Relaxed structures: W6Mo3Cr3C7N5

Biaxial strain was applied to W6Mo3Cr3C7N5 in the (001) plane. Positive strain is tensile. Indices refer to the conventional cell of the ordered crystal (P1). On the hexagonal axes of the simpler crystal in which C and N aren't told apart, (001) is of the type {0001}. The atoms and the rest of the lattice relaxed, so that the only stress is the imposed one.

W6Mo3Cr3C7N5 (P1), relaxed in r2SCAN:
24
Lattice="-4.9245 -0.0003 0.0003 2.4609 -4.2651 0.0002 -0.0168 -0.0251 11.1525" pbc="T T T"
C -1.651 -2.821 1.352
N -4.084 -1.415 1.355
C -1.662 -0.034 1.362
W 2.453 -4.265 2.824
W -0.02 -2.858 2.824
W -2.454 -1.416 2.792
C -0.843 -4.241 4.275
N 1.624 -2.885 4.275
C -0.799 -1.432 4.274
Cr -0.011 -2.856 5.571
Mo -2.471 -1.435 5.576
Cr -4.932 -0.014 5.571
N -0.858 -4.257 6.886
C 1.614 -2.885 6.887
N -0.797 -1.446 6.886
W -2.466 -4.277 8.33
W -0.013 -2.85 8.33
W -2.486 -1.463 8.368
C -1.678 -2.842 9.8
C -4.083 -1.45 9.787
N -1.665 -0.036 9.791
Mo -0.018 -0.029 11.149
Mo -0.012 -2.868 11.151
Cr -2.478 -1.449 11.15

W6Mo3Cr3C7N5 (P1), relaxed in HSE06:
24
Lattice="-4.8889 -0.0004 0.0004 2.443 -4.2341 0.0003 -0.0168 -0.0251 11.0945" pbc="T T T"
C -1.641 -2.799 1.334
N -4.053 -1.406 1.34
C -1.651 -0.036 1.349
W -2.453 -4.235 2.808
W -0.017 -2.834 2.808
W -2.441 -1.408 2.779
C -0.838 -4.208 4.264
N 1.61 -2.865 4.266
C -0.79 -1.421 4.263
Cr -0.01 -2.835 5.543
Mo -2.454 -1.425 5.548
Cr -0.008 -0.013 5.543
N -0.852 -4.225 6.839
C 1.601 -2.866 6.842
N -0.79 -1.436 6.838
W -2.45 -4.249 8.287
W -0.014 -2.833 8.287
W -2.465 -1.447 8.321
C -4.052 -1.44 9.743
N -1.654 -0.038 9.749
C -1.667 -2.82 9.76
Mo -0.011 -2.848 11.092
Cr -2.46 -1.439 11.091
Mo -0.018 -0.031 11.09

W6Mo3Cr3C7N5 (P1), -0.5% biaxial strain in the (001) plane, relaxed in r2SCAN:
24
Lattice="-4.8999 -0.0003 0.0001 2.4486 -4.2439 0.0001 -0.0161 -0.0243 11.1779" pbc="T T T"
C -1.643 -2.806 1.353
N -4.063 -1.408 1.355
C -1.654 -0.035 1.364
W 2.441 -4.244 2.829
W -0.018 -2.843 2.829
W -2.444 -1.409 2.8
C -0.839 -4.219 4.286
N 1.616 -2.872 4.288
C -0.794 -1.425 4.285
Cr -0.01 -2.841 5.583
Mo -2.459 -1.428 5.589
Cr -0.007 -0.013 5.583
N -0.854 -4.235 6.898
C 1.606 -2.87 6.901
N -0.792 -1.438 6.898
W -2.454 -4.256 8.35
W -0.013 -2.836 8.35
W -2.472 -1.453 8.385
C -1.669 -2.827 9.824
C -4.062 -1.442 9.81
N -1.657 -0.035 9.816
Mo -0.012 -2.853 11.176
Cr -2.465 -1.441 11.175
Mo -0.017 -0.028 11.174

W6Mo3Cr3C7N5 (P1), -0.5% biaxial strain in the (001) plane, relaxed in PBEsol:
24
Lattice="-4.8725 0.0001 -0.0001 2.4353 -4.2203 -0.0001 -0.0156 -0.0234 11.1378" pbc="T T T"
C -1.634 -2.788 1.347
N -4.038 -1.399 1.347
C -1.646 -0.037 1.357
W 2.428 -4.22 2.818
W -0.012 -2.823 2.817
W -2.435 -1.404 2.793
C -0.835 -4.193 4.271
N 1.606 -2.858 4.277
C -0.788 -1.417 4.27
Cr -0.01 -2.825 5.566
Mo -2.444 -1.419 5.57
Cr -0.007 -0.013 5.566
N -0.85 -4.208 6.868
C 1.597 -2.855 6.875
N -0.784 -1.43 6.868
W -2.442 -4.235 8.32
W -0.014 -2.824 8.321
W -2.454 -1.437 8.351
C -1.661 -2.808 9.789
C -4.037 -1.434 9.776
N -1.648 -0.036 9.783
Mo -0.01 -2.837 11.136
Cr -2.452 -1.43 11.136
Mo -0.017 -0.029 11.135

W6Mo3Cr3C7N5 (P1), -0.5% biaxial strain in the (001) plane, relaxed in HSE06:
24
Lattice="-4.8645 -0.0003 0.0001 2.431 -4.2129 0.0001 -0.0162 -0.0243 11.1195" pbc="T T T"
C -1.633 -2.784 1.335
N -4.032 -1.398 1.341
C -1.643 -0.036 1.351
W -2.441 -4.213 2.812
W -0.015 -2.819 2.812
W -2.43 -1.401 2.787
C -0.834 -4.186 4.275
N 1.602 -2.852 4.279
C -0.785 -1.414 4.274
Cr -0.01 -2.821 5.556
Mo -2.441 -1.417 5.561
Cr -0.008 -0.012 5.556
N -0.848 -4.203 6.851
C 1.593 -2.852 6.855
N -0.784 -1.428 6.85
W -2.438 -4.227 8.307
W -0.014 -2.819 8.307
W -2.451 -1.438 8.338
C -1.658 -2.805 9.783
C -4.03 -1.432 9.766
N -1.646 -0.037 9.773
Mo -0.01 -2.833 11.117
Cr -2.448 -1.431 11.116
Mo -0.017 -0.03 11.115

W6Mo3Cr3C7N5 (P1), +0.5% biaxial strain in the (001) plane, relaxed in r2SCAN:
24
Lattice="-4.9492 -0.0003 0.0006 2.4733 -4.2866 0.0004 -0.0176 -0.026 11.127" pbc="T T T"
C -1.659 -2.836 1.35
N -4.105 -1.422 1.355
C -1.67 -0.034 1.36
W 2.466 -4.287 2.819
W -0.023 -2.873 2.819
W -2.465 -1.422 2.784
C -0.846 -4.264 4.264
N 1.632 -2.899 4.261
C -0.804 -1.439 4.262
Cr -0.012 -2.87 5.558
Mo -2.484 -1.443 5.564
Cr -4.957 -0.014 5.558
N -0.862 -4.28 6.874
C 1.622 -2.899 6.873
N -0.802 -1.454 6.874
W -2.478 -4.298 8.31
W -0.013 -2.864 8.31
W -2.5 -1.473 8.351
C -1.686 -2.858 9.777
C -4.105 -1.458 9.764
N -1.674 -0.036 9.765
Mo -0.013 -2.883 11.125
Cr -2.491 -1.457 11.125
Mo -0.018 -0.03 11.123

W6Mo3Cr3C7N5 (P1), +0.5% biaxial strain in the (001) plane, relaxed in PBEsol:
24
Lattice="-4.9215 0.0001 0.0003 2.4598 -4.2627 0.0001 -0.0167 -0.0248 11.0867" pbc="T T T"
C -1.65 -2.818 1.343
N -4.08 -1.413 1.345
C -1.662 -0.036 1.353
W -2.469 -4.262 2.808
W -0.015 -2.853 2.807
W -2.458 -1.418 2.777
C -0.842 -4.237 4.249
C -0.798 -1.431 4.248
N 1.623 -2.886 4.252
Cr -0.011 -2.854 5.54
Mo -2.469 -1.434 5.545
Cr -0.007 -0.013 5.54
N -0.858 -4.253 6.843
C 1.613 -2.884 6.847
N -0.794 -1.446 6.843
W -2.467 -4.277 8.281
W -0.014 -2.852 8.281
W -2.48 -1.455 8.317
C -1.677 -2.839 9.742
C -4.079 -1.449 9.73
N -1.665 -0.036 9.734
Mo -0.011 -2.866 11.085
Cr -2.477 -1.446 11.085
Mo -0.018 -0.03 11.083

W6Mo3Cr3C7N5 (P1), +0.5% biaxial strain in the (001) plane, relaxed in HSE06:
24
Lattice="-4.9134 -0.0003 0.0006 2.4554 -4.2553 0.0004 -0.0175 -0.0258 11.0698" pbc="T T T"
C -1.648 -2.814 1.332
N -4.074 -1.412 1.339
C -1.659 -0.035 1.347
W -2.465 -4.256 2.804
W -0.019 -2.849 2.804
W -2.452 -1.414 2.771
C -0.842 -4.23 4.253
N 1.619 -2.879 4.253
C -0.795 -1.427 4.252
Cr -0.011 -2.849 5.531
Mo -2.466 -1.432 5.536
Cr -4.922 -0.013 5.531
N -0.856 -4.248 6.827
C 1.609 -2.88 6.828
N -0.795 -1.443 6.826
W -2.462 -4.269 8.268
W -0.015 -2.846 8.268
W -2.479 -1.457 8.305
C -1.675 -2.836 9.737
C -4.074 -1.447 9.72
N -1.663 -0.037 9.724
Mo -0.012 -2.863 11.068
Cr -2.473 -1.447 11.067
Mo -0.019 -0.031 11.066

W6Mo3Cr3C7N5 (P1), +1% biaxial strain in the (001) plane, relaxed in r2SCAN:
24
Lattice="-4.9738 -0.0003 0.0009 2.4856 -4.3079 0.0005 -0.0184 -0.027 11.1019" pbc="T T T"
C -1.667 -2.851 1.349
N -4.127 -1.429 1.355
C -1.678 -0.033 1.358
W -2.496 -4.308 2.815
W -0.025 -2.889 2.815
W -2.475 -1.428 2.776
N 1.641 -2.912 4.247
C -0.85 -4.286 4.253
C -0.809 -1.446 4.251
Cr -0.012 -2.885 5.545
Cr -4.982 -0.015 5.546
Mo -2.497 -1.45 5.551
N -0.867 -4.303 6.863
C 1.63 -2.914 6.859
N -0.808 -1.462 6.863
W -2.49 -4.319 8.291
W -0.013 -2.877 8.291
W -2.515 -1.484 8.334
C -4.127 -1.466 9.741
N -1.682 -0.036 9.74
C -1.694 -2.874 9.753
Mo -0.014 -2.899 11.101
Cr -2.504 -1.466 11.1
Mo -0.019 -0.031 11.098

W6Mo3Cr3C7N5 (P1), +1% biaxial strain in the (001) plane, relaxed in PBEsol:
24
Lattice="-4.946 0.0001 0.0005 2.472 -4.2839 0.0002 -0.0173 -0.0255 11.0616" pbc="T T T"
C -1.658 -2.833 1.342
N -4.101 -1.42 1.344
C -1.67 -0.036 1.351
W -2.482 -4.283 2.803
W -0.016 -2.868 2.802
W -2.469 -1.424 2.769
C -0.846 -4.259 4.238
N 1.631 -2.899 4.239
C -0.803 -1.438 4.236
Cr -0.011 -2.868 5.528
Mo -2.482 -1.441 5.532
Cr -4.953 -0.014 5.528
N -0.863 -4.275 6.83
C 1.621 -2.898 6.833
N -0.799 -1.454 6.83
W -2.479 -4.298 8.261
W -0.014 -2.866 8.261
W -2.494 -1.464 8.3
C -1.686 -2.854 9.719
C -4.101 -1.457 9.707
N -1.673 -0.036 9.71
Mo -0.011 -2.881 11.06
Cr -2.49 -1.454 11.06
Mo -0.019 -0.031 11.058

W6Mo3Cr3C7N5 (P1), +1% biaxial strain in the (001) plane, relaxed in HSE06:
24
Lattice="-4.9378 -0.0003 0.0009 2.4676 -4.2764 0.0005 -0.0182 -0.0267 11.0454" pbc="T T T"
C -1.656 -2.829 1.331
N -4.096 -1.419 1.339
C -1.667 -0.034 1.345
W -2.478 -4.277 2.799
W -0.02 -2.864 2.799
W -2.462 -1.42 2.763
C -0.845 -4.253 4.242
N 1.627 -2.892 4.24
C -0.8 -1.434 4.241
Cr -0.011 -2.864 5.519
Mo -2.479 -1.44 5.524
Cr -4.946 -0.014 5.519
N -0.861 -4.271 6.815
C 1.617 -2.894 6.814
N -0.801 -1.451 6.815
W -2.474 -4.29 8.248
W -0.015 -2.86 8.248
W -2.492 -1.466 8.288
C -1.683 -2.851 9.714
C -4.095 -1.455 9.698
N -1.671 -0.037 9.7
Mo -0.012 -2.878 11.043
Cr -2.486 -1.455 11.043
Mo -0.019 -0.032 11.041

W6Mo3Cr3C7N5 (P1), +1% biaxial strain in the (001) plane, other dimensions held, relaxed in r2SCAN:
24
Lattice="-4.9738 -0.0003 0.0003 2.4856 -4.3079 0.0002 -0.0169 -0.0253 11.1524" pbc="T T T"
C -1.667 -2.851 1.354
N -4.127 -1.429 1.359
C -1.678 -0.033 1.364
W 2.478 -4.308 2.826
W -0.025 -2.888 2.826
W -2.475 -1.428 2.788
C -0.85 -4.286 4.271
N 1.642 -2.912 4.267
C -0.809 -1.446 4.27
Cr -0.011 -2.884 5.57
Mo -2.496 -1.45 5.576
Cr -4.981 -0.014 5.57
N -0.866 -4.303 6.893
C 1.631 -2.912 6.89
N -0.807 -1.461 6.893
W -2.489 -4.317 8.328
W -0.012 -2.876 8.329
W -2.514 -1.483 8.372
C -1.693 -2.873 9.797
C -4.126 -1.464 9.785
N -1.681 -0.034 9.786
Cr -2.502 -1.464 11.15
Mo -0.018 -0.029 11.149
Mo -0.013 -2.897 11.151

W6Mo3Cr3C7N5 (P1), +1% biaxial strain in the (001) plane, other dimensions held, relaxed in PBEsol:
24
Lattice="-4.946 0.0001 0.0001 2.472 -4.2839 0 -0.0163 -0.0243 11.1123" pbc="T T T"
C -1.657 -2.833 1.347
N -4.101 -1.42 1.348
C -1.669 -0.035 1.357
W 2.464 -4.283 2.814
W -0.016 -2.868 2.814
W -2.468 -1.424 2.782
C -0.846 -4.259 4.256
N 1.632 -2.898 4.259
C -0.803 -1.438 4.255
Cr -0.011 -2.868 5.552
Mo -2.481 -1.441 5.557
Cr -4.953 -0.013 5.552
N -0.862 -4.275 6.861
C 1.622 -2.896 6.864
N -0.799 -1.453 6.861
W -2.478 -4.297 8.299
W -0.013 -2.864 8.299
W -2.493 -1.463 8.338
C -1.685 -2.854 9.763
C -4.1 -1.456 9.751
N -1.672 -0.034 9.756
Mo -0.01 -2.88 11.11
Cr -2.489 -1.453 11.11
Mo -0.018 -0.029 11.109

W6Mo3Cr3C7N5 (P1), +1% biaxial strain in the (001) plane, other dimensions held, relaxed in HSE06:
24
Lattice="-4.9378 -0.0003 0.0004 2.4676 -4.2764 0.0002 -0.0171 -0.0253 11.0945" pbc="T T T"
C -1.656 -2.829 1.336
N -4.096 -1.419 1.343
C -1.667 -0.034 1.351
W -2.477 -4.277 2.81
W -0.02 -2.864 2.81
W -2.462 -1.42 2.775
C -0.845 -4.252 4.261
N 1.628 -2.891 4.26
C -0.8 -1.434 4.26
Cr -0.011 -2.863 5.543
Mo -2.478 -1.439 5.548
Cr -4.946 -0.013 5.543
N -0.86 -4.271 6.844
C 1.618 -2.893 6.845
N -0.8 -1.45 6.845
W -2.473 -4.289 8.285
W -0.014 -2.859 8.285
W -2.492 -1.466 8.325
C -4.095 -1.454 9.741
N -1.67 -0.036 9.745
C -1.682 -2.85 9.757
Mo -0.011 -2.877 11.092
Cr -2.484 -1.454 11.091
Mo -0.018 -0.031 11.09
